Orthorhombic SrPtO3 from first principles

The starting structure is a calculated one from the Open Quantum Materials Database.

Structure relaxed by r2SCAN in a DFT program. Relaxed separately: the hybrid HSE06 and PBEsol.

Computing times, on virtual CPUs of a shared AMD EPYC server
Method | k-points | One run
r2SCAN | 9×9×4 | 58 s on 1 CPU
PBEsol | 9×9×4 | 58 s on 1 CPU
r2SCAN+D3(BJ) | 9×9×4 | 87 s on 2 CPUs
DD-RSH-CAM | 5×5×2 | 1.9 min on 1 CPU
HSE06 | 5×5×2 | 51 s on 1 CPU
One run is the wall time to compute the 10-atom cell from scratch, at fixed geometry with those k-points, plus any analysis of its bands, orbitals and charges, which differs between methods. One run of DD-RSH-CAM leaves out the run for its permittivity. Semilocal runs correct the energies, forces and stresses of HSE06 for a coarse k-mesh, and a single run's time leaves them out.

Spin-orbit coupling is left out of the properties listed below, though the crystal holds Pt. For the thermal conductivity, force constants were fitted to randomly displaced supercells, with k-meshes of their own, for the phonons' Boltzmann equation with three-phonon, four-phonon and isotope scattering. The crystal is perfect, ordered and at its 0 K volume, and conduction and scattering by electrons are left out. With r2SCAN or PBEsol, half of about 90 measured crystals came within a fifth and nine in ten within a factor of 2, not counting the softest and most anharmonic, for which no value is given. A learned potential lacks long-range dipole forces, and is typically 10 to 25% from DFT. The HSE06 k-mesh is coarse, which can put its gap about 0.05 eV off.

Property | Method and value
Band gap (eV) | r2SCAN gives 1.38, HSE06 gives 2.89, PBEsol gives 0.94
Formation energy (eV/atom) | r2SCAN gives −1.723, HSE06 gives −1.548, PBEsol gives −1.614
Volume per atom (Å³) | r2SCAN gives 12.46, HSE06 gives 12.32, PBEsol gives 12.27
Mean lattice thermal conductivity at 300 K (W/(m K)) | r2SCAN gives 28.4

In r2SCAN the valence edge is mainly O p and Pt d; the conduction edge is mainly Pt d and O p. The hybrid DD-RSH-CAM in a DFT program disagrees on the band gap, giving 3.69 eV.

At 0 K, r2SCAN finds no imaginary vibration at the zone centre.

{"space_group": "Cmcm (No. 63)", "abc_angstrom": [3.205, 10.281, 7.559], "angles": [90, 90, 90], "sites": [["O", "4c", 0, 0.0725, 0.25], ["O", "8f", 0, 0.3786, 0.0436], ["Sr", "4c", 0, 0.2483, 0.75], ["Pt", "4a", 0, 0, 0]]}